Relaxed structures: TaNbV2O10

In TaNbV2O10, every Nb atom was replaced by P, Sb or Bi. Each began in the structure of TaNbV2O10, and the atoms and the lattice relaxed within its symmetry.

TaBiV2O10 (P4), held on the lattice of TaNbV2O10, relaxed in PBEsol (VASP):
{"group": "P4", "cell": {"a": 6.793, "c": 4.002}, "sites": [["Bi", "1a", 0, 0, 0.2614], ["O", "1a", 0, 0, 0.7633], ["O", "1b", 0.5, 0.5, 0.2411], ["O", "4d", 0.0532, 0.3058, 0.2525], ["O", "4d", 0.2107, 0.548, 0.7314], ["Ta", "1b", 0.5, 0.5, 0.7827], ["V", "2c", 0, 0.5, 0.5078]]}
